Relaxed structures: LaRuGe3

In LaRuGe3, one Ge atom in 15 (5-fold site) was replaced by Si or As. All runs used one cell of 25 atoms, in which the atoms and the lattice relaxed.

LaRuGe3 (I4mm), relaxed in r2SCAN+rVV10:
{"group": "I4mm", "cell": {"a": 4.418, "c": 10.109}, "sites": [["Ge", "2a", 0, 0, 0.5738], ["Ge", "4b", 0, 0.5, 0.239], ["La", "2a", 0, 0, 0.9995], ["Ru", "2a", 0, 0, 0.3397]]}

LaRuGe3 (I4mm), relaxed in HISS:
{"group": "I4mm", "cell": {"a": 4.396, "c": 10.105}, "sites": [["Ge", "2a", 0, 0, 0.5718], ["Ge", "4b", 0, 0.5, 0.2399], ["La", "2a", 0, 0, 0.0004], ["Ru", "2a", 0, 0, 0.3391]]}

LaRuGe3 (I4mm), relaxed in HSE06:
{"group": "I4mm", "cell": {"a": 4.411, "c": 10.143}, "sites": [["Ge", "2a", 0, 0, 0.5719], ["Ge", "4b", 0, 0.5, 0.2399], ["La", "2a", 0, 0, 0.0002], ["Ru", "2a", 0, 0, 0.3392]]}

Si substituting for Ge (5-fold site) in LaRuGe3 (I4mm), 1 in 15, relaxed in r2SCAN:
{"group": "I4", "cell": {"a": 9.904, "c": 10.111}, "sites": [["Ge", "4b", 0, 0.5, 0.4395], ["Ge", "8c", 0.0974, 0.8054, 0.9367], ["Ge", "8c", 0.0991, 0.3001, 0.2738], ["Ge", "8c", 0.1007, 0.8003, 0.4406], ["La", "2a", 0, 0, 0.201], ["La", "8c", 0.1002, 0.299, 0.6992], ["Ru", "2a", 0, 0, 0.5444], ["Ru", "8c", 0.0996, 0.2994, 0.0395], ["Si", "2a", 0, 0, 0.7718]]}

Si substituting for Ge (5-fold site) in LaRuGe3 (I4mm), 1 in 15, relaxed in PBEsol:
{"group": "I4", "cell": {"a": 9.814, "c": 10.049}, "sites": [["Ge", "4b", 0, 0.5, 0.4392], ["Ge", "8c", 0.0977, 0.8047, 0.9362], ["Ge", "8c", 0.0992, 0.3001, 0.275], ["Ge", "8c", 0.1007, 0.8004, 0.4401], ["La", "2a", 0, 0, 0.1999], ["La", "8c", 0.1001, 0.299, 0.6987], ["Ru", "2a", 0, 0, 0.5445], ["Ru", "8c", 0.0996, 0.2993, 0.0401], ["Si", "2a", 0, 0, 0.7724]]}

Si substituting for Ge (5-fold site) in LaRuGe3 (I4mm), 1 in 15, relaxed in r2SCAN+rVV10:
{"group": "I4", "cell": {"a": 9.868, "c": 10.073}, "sites": [["Ge", "4b", 0, 0.5, 0.4393], ["Ge", "8c", 0.0975, 0.8052, 0.9365], ["Ge", "8c", 0.0992, 0.3001, 0.2746], ["Ge", "8c", 0.1007, 0.8003, 0.4403], ["La", "2a", 0, 0, 0.2005], ["La", "8c", 0.1002, 0.2991, 0.6987], ["Ru", "2a", 0, 0, 0.5445], ["Ru", "8c", 0.0996, 0.2993, 0.0398], ["Si", "2a", 0, 0, 0.7723]]}

Si substituting for Ge (5-fold site) in LaRuGe3 (I4mm), 1 in 15, relaxed in HISS:
{"group": "I4", "cell": {"a": 9.817, "c": 10.07}, "sites": [["Ge", "4b", 0, 0.5, 0.4402], ["Ge", "8c", 0.0975, 0.8053, 0.9374], ["Ge", "8c", 0.0988, 0.3003, 0.2725], ["Ge", "8c", 0.1008, 0.8002, 0.4411], ["La", "2a", 0, 0, 0.2014], ["La", "8c", 0.1001, 0.2987, 0.6998], ["Ru", "2a", 0, 0, 0.5437], ["Ru", "8c", 0.0995, 0.2993, 0.0393], ["Si", "2a", 0, 0, 0.7696]]}

Si substituting for Ge (5-fold site) in LaRuGe3 (I4mm), 1 in 15, relaxed in HSE06:
{"group": "I4", "cell": {"a": 9.849, "c": 10.108}, "sites": [["Ge", "4b", 0, 0.5, 0.4402], ["Ge", "8c", 0.0976, 0.805, 0.9374], ["Ge", "8c", 0.099, 0.3002, 0.2726], ["Ge", "8c", 0.1008, 0.8003, 0.4412], ["La", "2a", 0, 0, 0.201], ["La", "8c", 0.1, 0.2987, 0.6997], ["Ru", "2a", 0, 0, 0.5439], ["Ru", "8c", 0.0996, 0.2993, 0.0393], ["Si", "2a", 0, 0, 0.7698]]}

As substituting for Ge (5-fold site) in LaRuGe3 (I4mm), 1 in 15, relaxed in r2SCAN:
{"group": "I4", "cell": {"a": 9.903, "c": 10.204}, "sites": [["As", "2a", 0, 0, 0.7692], ["Ge", "4b", 0, 0.5, 0.439], ["Ge", "8c", 0.0992, 0.8001, 0.437], ["Ge", "8c", 0.1001, 0.2998, 0.2718], ["Ge", "8c", 0.1019, 0.7949, 0.9423], ["La", "2a", 0, 0, 0.2007], ["La", "8c", 0.0982, 0.2984, 0.7025], ["Ru", "2a", 0, 0, 0.5382], ["Ru", "8c", 0.1008, 0.2995, 0.0388]]}

As substituting for Ge (5-fold site) in LaRuGe3 (I4mm), 1 in 15, relaxed in PBEsol:
{"group": "I4", "cell": {"a": 9.814, "c": 10.129}, "sites": [["As", "2a", 0, 0, 0.7717], ["Ge", "4b", 0, 0.5, 0.4384], ["Ge", "8c", 0.0992, 0.8001, 0.437], ["Ge", "8c", 0.0999, 0.2999, 0.273], ["Ge", "8c", 0.1013, 0.7962, 0.941], ["La", "2a", 0, 0, 0.2005], ["La", "8c", 0.0985, 0.2986, 0.7013], ["Ru", "2a", 0, 0, 0.5399], ["Ru", "8c", 0.1007, 0.2995, 0.0393]]}

As substituting for Ge (5-fold site) in LaRuGe3 (I4mm), 1 in 15, relaxed in r2SCAN+rVV10:
{"group": "I4", "cell": {"a": 9.867, "c": 10.161}, "sites": [["As", "2a", 0, 0, 0.7703], ["Ge", "4b", 0, 0.5, 0.4388], ["Ge", "8c", 0.0992, 0.8001, 0.4369], ["Ge", "8c", 0.1001, 0.2998, 0.2725], ["Ge", "8c", 0.1018, 0.7952, 0.9418], ["La", "2a", 0, 0, 0.2002], ["La", "8c", 0.0983, 0.2985, 0.7018], ["Ru", "2a", 0, 0, 0.5388], ["Ru", "8c", 0.1007, 0.2995, 0.0391]]}

As substituting for Ge (5-fold site) in LaRuGe3 (I4mm), 1 in 15, relaxed in HISS:
{"group": "I4", "cell": {"a": 9.816, "c": 10.151}, "sites": [["As", "2a", 0, 0, 0.7696], ["Ge", "4b", 0, 0.5, 0.4393], ["Ge", "8c", 0.099, 0.8003, 0.4375], ["Ge", "8c", 0.1, 0.2997, 0.2707], ["Ge", "8c", 0.1015, 0.7956, 0.9425], ["La", "2a", 0, 0, 0.2016], ["La", "8c", 0.0983, 0.2986, 0.7024], ["Ru", "2a", 0, 0, 0.5393], ["Ru", "8c", 0.1009, 0.2994, 0.0384]]}

As substituting for Ge (5-fold site) in LaRuGe3 (I4mm), 1 in 15, relaxed in HSE06:
{"group": "I4", "cell": {"a": 9.848, "c": 10.189}, "sites": [["As", "2a", 0, 0, 0.7698], ["Ge", "4b", 0, 0.5, 0.4393], ["Ge", "8c", 0.099, 0.8002, 0.4376], ["Ge", "8c", 0.0999, 0.2997, 0.2708], ["Ge", "8c", 0.1013, 0.7959, 0.9424], ["La", "2a", 0, 0, 0.2016], ["La", "8c", 0.0983, 0.2985, 0.7022], ["Ru", "2a", 0, 0, 0.5394], ["Ru", "8c", 0.1008, 0.2995, 0.0385]]}
